Relaxed structures: InSn2Br5

In InSn2Br5, one In atom in 4 was replaced by Zn or Pb. All runs used one cell of 32 atoms, in which the atoms and the lattice relaxed.

InSn2Br5 (Fmmm), relaxed in r2SCAN (VASP):
{"group": "Fmmm", "cell": {"a": 11.873, "b": 11.881, "c": 14.548}, "sites": [["Br", "8e", 0.25, 0.25, 0], ["Br", "16m", 0, 0.1622, 0.1377], ["Br", "16n", 0.1623, 0, 0.3624], ["In", "8f", 0.25, 0.25, 0.25], ["Sn", "8g", 0.179, 0, 0], ["Sn", "8h", 0, 0.1792, 0.5]]}

InSn2Br5 (Fmmm), relaxed in PBEsol (VASP):
{"group": "Fmmm", "cell": {"a": 11.505, "b": 11.516, "c": 14.116}, "sites": [["Br", "8e", 0.25, 0.25, 0], ["Br", "16m", 0, 0.1591, 0.1392], ["Br", "16n", 0.1592, 0, 0.3609], ["In", "8f", 0.25, 0.25, 0.25], ["Sn", "8g", 0.1646, 0, 0], ["Sn", "8h", 0, 0.1649, 0.5]]}

Zn substituting for In in InSn2Br5 (Fmmm), 1 in 4, spin-polarized, relaxed in r2SCAN (VASP) (doubtful: the cell's symmetry or starting geometry may have kept it from a lower structure):
{"group": "C222", "cell": {"a": 11.767, "b": 14.507, "c": 11.805}, "sites": [["Br", "4g", 0, 0.2332, 0], ["Br", "4h", 0, 0.2544, 0.5], ["Br", "8l", 0.0832, 0.389, 0.239], ["Br", "8l", 0.0903, 0.1118, 0.2542], ["Br", "8l", 0.2323, 0.3897, 0.9164], ["Br", "8l", 0.2499, 0.3884, 0.5889], ["In", "2a", 0, 0, 0], ["In", "2c", 0, 0.5, 0.5], ["In", "2d", 0, 0, 0.5], ["Sn", "4k", 0.25, 0.25, 0.0759], ["Sn", "4k", 0.25, 0.25, 0.4295], ["Sn", "8l", 0.0735, 0.2502, 0.7534], ["Zn", "2b", 0, 0.5, 0]]}

Zn substituting for In in InSn2Br5 (Fmmm), 1 in 4, spin-polarized, relaxed in PBEsol (VASP) (doubtful: the cell's symmetry or starting geometry may have kept it from a lower structure):
{"group": "C222", "cell": {"a": 11.4, "b": 14.104, "c": 11.443}, "sites": [["Br", "4g", 0, 0.234, 0], ["Br", "4h", 0, 0.2523, 0.5], ["Br", "8l", 0.0859, 0.3902, 0.2406], ["Br", "8l", 0.0932, 0.1099, 0.2535], ["Br", "8l", 0.2323, 0.3919, 0.9137], ["Br", "8l", 0.2485, 0.3898, 0.5913], ["In", "2a", 0, 0, 0], ["In", "2c", 0, 0.5, 0.5], ["In", "2d", 0, 0, 0.5], ["Sn", "4k", 0.25, 0.25, 0.0894], ["Sn", "4k", 0.25, 0.25, 0.4151], ["Sn", "8l", 0.0875, 0.251, 0.7529], ["Zn", "2b", 0, 0.5, 0]]}

Pb substituting for In in InSn2Br5 (Fmmm), 1 in 4, spin-polarized, relaxed in r2SCAN (VASP):
{"group": "C222", "cell": {"a": 11.795, "b": 14.526, "c": 11.86}, "sites": [["Br", "4g", 0, 0.231, 0], ["Br", "4h", 0, 0.2596, 0.5], ["Br", "8l", 0.081, 0.3903, 0.2295], ["Br", "8l", 0.0925, 0.1114, 0.2548], ["Br", "8l", 0.2298, 0.3914, 0.9192], ["Br", "8l", 0.2463, 0.1107, 0.5901], ["In", "2a", 0, 0, 0], ["In", "2c", 0, 0.5, 0.5], ["In", "2d", 0, 0, 0.5], ["Pb", "2b", 0, 0.5, 0], ["Sn", "4k", 0.25, 0.25, 0.0786], ["Sn", "4k", 0.25, 0.25, 0.4339], ["Sn", "8l", 0.0732, 0.2455, 0.7514]]}

Pb substituting for In in InSn2Br5 (Fmmm), 1 in 4, spin-polarized, relaxed in PBEsol (VASP):
{"group": "C222", "cell": {"a": 11.426, "b": 14.214, "c": 11.45}, "sites": [["Br", "4g", 0, 0.236, 0], ["Br", "4h", 0, 0.2582, 0.5], ["Br", "8l", 0.0834, 0.3916, 0.235], ["Br", "8l", 0.0914, 0.11, 0.2532], ["Br", "8l", 0.2344, 0.3923, 0.9153], ["Br", "8l", 0.2474, 0.1105, 0.5902], ["In", "2a", 0, 0, 0], ["In", "2c", 0, 0.5, 0.5], ["In", "2d", 0, 0, 0.5], ["Pb", "2b", 0, 0.5, 0], ["Sn", "4k", 0.25, 0.25, 0.092], ["Sn", "4k", 0.25, 0.25, 0.4157], ["Sn", "8l", 0.0885, 0.2472, 0.75]]}
